Relaxed structures: ScIrAs

One point defect at a time was put into ScIrAs: As vacancy (next to 6 Ir and 3 Sc); Ir interstitial; N interstitial. The perfect cell has 27 atoms. Its lattice was held, and the atoms relaxed.

ScIrAs (P31m), relaxed in PBEsol:
{"group": "P31m", "cell": {"a": 6.476, "c": 3.993}, "sites": [["As", "1a", 0, 0, 0.5008], ["As", "2b", "1/3", "2/3", 0.9991], ["Ir", "3c", 0, 0.7537, 0.001], ["Sc", "3c", 0, 0.4221, 0.4994]]}

A neutral As vacancy (next to 6 Ir and 3 Sc) in ScIrAs (P31m), 27-atom cell, relaxed in PBEsol:
{"group": "R3m", "cell": {"a": 11.217, "c": 11.98}, "sites": [["As", "3a", 0, 0, 0.1705], ["As", "3a", 0, 0, 0.499], ["As", "18c", 0.0031, 0.3348, 0.6632], ["Ir", "9b", 0.1606, 0.0803, 0.6682], ["Ir", "9b", 0.1622, 0.0811, 0.0072], ["Ir", "9b", 0.1651, 0.0826, 0.3361], ["Sc", "9b", 0.051, 0.5255, 0.1617], ["Sc", "9b", 0.0522, 0.5261, 0.8322], ["Sc", "9b", 0.1024, 0.5512, 0.5007]]}

A neutral Ir interstitial in ScIrAs (P31m), 27-atom cell, relaxed in PBEsol:
28
Lattice="-6.4762 0 -3.9933 3.2381 5.6085 -3.9933 3.2381 -5.6085 -3.9933" pbc="T T T"
Sc -1.245 -2.266 -10.039
As 0.055 0.11 -10.033
Sc -1.284 2.34 -10.01
Ir -2.489 4.294 -8.557
Ir -1.575 0.061 -8.153
Ir 0.818 1.454 -8.095
Ir -2.392 -4.166 -7.961
As -3.169 -1.797 -7.975
As 3.18 -1.818 -8.017
Ir 4.864 0.036 -7.907
Ir 0.746 -1.262 -7.691
Sc -1.11 1.684 -6.136
Ir -1.523 4.039 -6.133
Sc -0.158 -5.237 -5.979
Sc -1.383 -2.301 -6.016
Sc -3.746 0.086 -6.027
Sc 2.826 0.1 -6.007
Sc 1.799 3.291 -5.992
Sc 1.836 -2.953 -5.878
As 0.314 -0.352 -5.57
As -3.264 -1.824 -4.068
As -3.187 1.981 -4.095
Ir -1.607 -0.002 -4.012
Ir 0.822 1.496 -3.963
As 3.259 1.945 -4.041
As 0.001 -3.623 -3.907
Ir 0.837 -1.311 -3.465
As -0.205 0.382 -1.979

A neutral N interstitial in ScIrAs (P31m), 27-atom cell, relaxed in PBEsol:
28
Lattice="-6.4762 0 -3.9933 3.2381 5.6085 -3.9933 3.2381 -5.6085 -3.9933" pbc="T T T"
Sc -1.435 -2.554 -10.044
As -0.154 -0.335 -9.986
Sc 2.615 0.06 -9.977
N 0.789 1.299 -9.958
Sc -1.197 2.261 -9.977
Ir -2.422 -4.263 -8.164
As -3.203 -1.862 -8.026
Ir 4.916 0.002 -8.011
As -3.189 1.852 -8.041
Ir -2.397 4.224 -8.011
Ir 0.839 -1.372 -7.948
Ir -1.549 0.007 -7.948
Ir 0.831 1.371 -7.78
Sc 1.873 -3.263 -6.003
Sc -1.377 -2.452 -5.981
As -0.002 -0.071 -5.952
Sc -3.704 -0.043 -6.003
Sc 2.771 -0.016 -6.019
Sc -1.341 2.358 -6.019
Sc 1.916 3.251 -5.986
As 0.076 -3.728 -3.95
As -3.208 -1.832 -3.95
Ir 0.851 -1.386 -3.992
Ir -1.567 0.01 -3.992
Ir 0.83 1.37 -4.019
As -3.191 1.87 -4.033
As 0.019 3.739 -4.048
As 0.022 -0.029 -2.043
